Relaxed structures: Na2BeGeSe4

In Na2BeGeSe4, a fraction x of the Na atoms was replaced by Li. Every composition used one cell of 8 atoms with 2 of these sites, and the atoms and the lattice relaxed.

Na2BeGeSe4 (I-4), relaxed in PBEsol (GPAW):
{"group": "I-4", "cell": {"a": 6.59, "c": 8.745}, "sites": [["Be", "2b", 0, 0, 0.5], ["Ge", "2c", 0, 0.5, 0.25], ["Na", "2a", 0, 0, 0], ["Na", "2d", 0, 0.5, 0.75], ["Se", "8g", 0.1773, 0.7534, 0.3899]]}

Na2BeGeSe4 (I-4), relaxed in vdW-DF3-opt2 (Quantum ESPRESSO):
{"group": "I-4", "cell": {"a": 6.561, "c": 8.855}, "sites": [["Be", "2b", 0, 0, 0.5], ["Ge", "2c", 0, 0.5, 0.25], ["Na", "2a", 0, 0, 0], ["Na", "2d", 0, 0.5, 0.75], ["Se", "8g", 0.1778, 0.7543, 0.3883]]}

Na2BeGeSe4 (I-4), relaxed in AM05 (VASP):
{"group": "I-4", "cell": {"a": 6.59, "c": 8.958}, "sites": [["Be", "2b", 0, 0, 0.5], ["Ge", "2c", 0, 0.5, 0.25], ["Na", "2a", 0, 0, 0], ["Na", "2d", 0, 0.5, 0.75], ["Se", "8g", 0.1751, 0.7539, 0.3891]]}

Na2BeGeSe4 (I-4), relaxed in HSE06 (VASP):
{"group": "I-4", "cell": {"a": 6.53, "c": 9.132}, "sites": [["Be", "2b", 0, 0, 0.5], ["Ge", "2c", 0, 0.5, 0.25], ["Na", "2a", 0, 0, 0], ["Na", "2d", 0, 0.5, 0.75], ["Se", "8g", 0.1752, 0.753, 0.3865]]}

Na2BeGeSe4 (I-4), relaxed in HSE03 (VASP):
{"group": "I-4", "cell": {"a": 6.535, "c": 9.142}, "sites": [["Be", "2b", 0, 0, 0.5], ["Ge", "2c", 0, 0.5, 0.25], ["Na", "2a", 0, 0, 0], ["Na", "2d", 0, 0.5, 0.75], ["Se", "8g", 0.1753, 0.7532, 0.3867]]}

NaLiBeGeSe4 (I-4), relaxed in vdW-DF3-opt2 (Quantum ESPRESSO):
{"group": "I-4", "cell": {"a": 6.231, "c": 9.385}, "sites": [["Be", "2b", 0, 0, 0.5], ["Ge", "2c", 0, 0.5, 0.25], ["Li", "2a", 0, 0, 0], ["Na", "2d", 0, 0.5, 0.75], ["Se", "8g", 0.1953, 0.7446, 0.3931]]}

NaLiBeGeSe4 (I-4), relaxed in AM05 (VASP):
{"group": "I-4", "cell": {"a": 6.267, "c": 9.443}, "sites": [["Be", "2b", 0, 0, 0.5], ["Ge", "2c", 0, 0.5, 0.25], ["Li", "2a", 0, 0, 0], ["Na", "2d", 0, 0.5, 0.75], ["Se", "8g", 0.1926, 0.7449, 0.3936]]}

NaLiBeGeSe4 (I-4), relaxed in r2SCAN (GPAW):
{"group": "I-4", "cell": {"a": 6.268, "c": 9.401}, "sites": [["Be", "2b", 0, 0, 0.5], ["Ge", "2c", 0, 0.5, 0.25], ["Li", "2a", 0, 0, 0], ["Na", "2d", 0, 0.5, 0.75], ["Se", "8g", 0.1933, 0.7438, 0.3917]]}

NaLiBeGeSe4 (I-4), relaxed in HSE03 (VASP):
{"group": "I-4", "cell": {"a": 6.217, "c": 9.595}, "sites": [["Be", "2b", 0, 0, 0.5], ["Ge", "2c", 0, 0.5, 0.25], ["Li", "2a", 0, 0, 0], ["Na", "2d", 0, 0.5, 0.75], ["Se", "8g", 0.1931, 0.744, 0.3914]]}

Li2BeGeSe4 (I-4), relaxed in PBEsol (GPAW):
{"group": "I-4", "cell": {"a": 5.836, "c": 10.069}, "sites": [["Be", "2b", 0, 0, 0.5], ["Ge", "2c", 0, 0.5, 0.25], ["Li", "2a", 0, 0, 0], ["Li", "2d", 0, 0.5, 0.75], ["Se", "8g", 0.2152, 0.7575, 0.3838]]}

Li2BeGeSe4 (I-4), relaxed in vdW-DF3-opt2 (Quantum ESPRESSO):
{"group": "I-4", "cell": {"a": 5.784, "c": 10.193}, "sites": [["Be", "2b", 0, 0, 0.5], ["Ge", "2c", 0, 0.5, 0.25], ["Li", "2a", 0, 0, 0], ["Li", "2d", 0, 0.5, 0.75], ["Se", "8g", 0.2174, 0.7581, 0.3831]]}

Li2BeGeSe4 (I-4), relaxed in AM05 (VASP):
{"group": "I-4", "cell": {"a": 5.85, "c": 10.154}, "sites": [["Be", "2b", 0, 0, 0.5], ["Ge", "2c", 0, 0.5, 0.25], ["Li", "2a", 0, 0, 0], ["Li", "2d", 0, 0.5, 0.75], ["Se", "8g", 0.2139, 0.7577, 0.3837]]}

Li2BeGeSe4 (I-4), relaxed in HSE06 (VASP):
{"group": "I-4", "cell": {"a": 5.802, "c": 10.233}, "sites": [["Be", "2b", 0, 0, 0.5], ["Ge", "2c", 0, 0.5, 0.25], ["Li", "2a", 0, 0, 0], ["Li", "2d", 0, 0.5, 0.75], ["Se", "8g", 0.2145, 0.7567, 0.3823]]}

Li2BeGeSe4 (I-4), relaxed in HSE03 (VASP):
{"group": "I-4", "cell": {"a": 5.807, "c": 10.241}, "sites": [["Be", "2b", 0, 0, 0.5], ["Ge", "2c", 0, 0.5, 0.25], ["Li", "2a", 0, 0, 0], ["Li", "2d", 0, 0.5, 0.75], ["Se", "8g", 0.2146, 0.7568, 0.3824]]}
